Relaxed structures: MgZnTe2

The amount of Sb in MgZnTe2 was varied, by putting it in place of one Te atom in cells of 32, 16 and 8 atoms. In each cell the atoms and the lattice relaxed.

MgZnTe2 (P-4m2), relaxed in rSCAN (GPAW):
{"group": "P-4m2", "cell": {"a": 4.425, "c": 6.346}, "sites": [["Mg", "1b", 0.5, 0.5, 0], ["Te", "2g", 0, 0.5, 0.2656], ["Zn", "1d", 0, 0, 0.5]]}

Sb substituting for Te in MgZnTe2 (P-4m2), 6.25% Sb, spin-polarized, relaxed in PBEsol (VASP):
{"group": "Fmm2", "cell": {"a": 17.353, "b": 17.662, "c": 12.781}, "sites": [["Mg", "8d", 0.1187, 0, 0.6162], ["Mg", "8d", 0.1286, 0, 0.1257], ["Mg", "16e", 0.1246, 0.2482, 0.6257], ["Sb", "4a", 0, 0, 0.7671], ["Te", "4a", 0, 0, 0.2568], ["Te", "8b", 0.25, 0.25, 0.2594], ["Te", "8c", 0, 0.2484, 0.7604], ["Te", "8d", 0.2426, 0, 0.7591], ["Te", "16e", 0.1251, 0.1257, 0.4888], ["Te", "16e", 0.1253, 0.1261, 0.9963], ["Zn", "8c", 0, 0.1227, 0.8761], ["Zn", "8c", 0, 0.1255, 0.3705], ["Zn", "16e", 0.2478, 0.1253, 0.8746]]}

Sb substituting for Te in MgZnTe2 (P-4m2), 12.5% Sb, relaxed in PBEsol (VASP):
16
Lattice="0 -8.8382 0 -8.6308 0 0 4.3154 4.4191 -6.4135" pbc="T T T"
Mg -2.125 -2.21 -6.35
Mg 2.125 -2.21 -6.35
Te -2.16 -4.437 -4.716
Te 2.16 -4.437 -4.716
Te -2.16 0.018 -4.716
Te 2.16 0.018 -4.716
Zn -4.315 -4.466 -3.164
Zn 0 -4.418 -3.204
Zn -4.315 0.047 -3.164
Zn 0 -0.001 -3.204
Sb -4.315 -6.629 -1.759
Te -4.315 -2.21 -1.773
Te 0 -6.629 -1.719
Te 0 -2.21 -1.729
Mg -6.45 -2.21 -0.016
Mg -2.181 -2.21 -0.016

Sb substituting for Te in MgZnTe2 (P-4m2), 12.5% Sb, relaxed in rSCAN (GPAW):
16
Lattice="0 -8.8931 0 -8.71 0 0 4.355 4.4466 -6.4161" pbc="T T T"
Mg -2.155 -2.223 -6.355
Mg 2.155 -2.223 -6.355
Te -2.179 -4.463 -4.723
Te 2.179 -4.463 -4.723
Te -2.179 0.016 -4.723
Te 2.179 0.016 -4.723
Zn -4.355 -4.497 -3.161
Zn 0 -4.443 -3.211
Zn 0 -0.004 -3.211
Zn -4.355 0.05 -3.161
Te -4.355 -2.223 -1.761
Sb -4.355 -6.67 -1.749
Te 0 -6.67 -1.718
Te 0 -2.223 -1.723
Mg -6.512 -2.223 -0.017
Mg -2.198 -2.223 -0.017
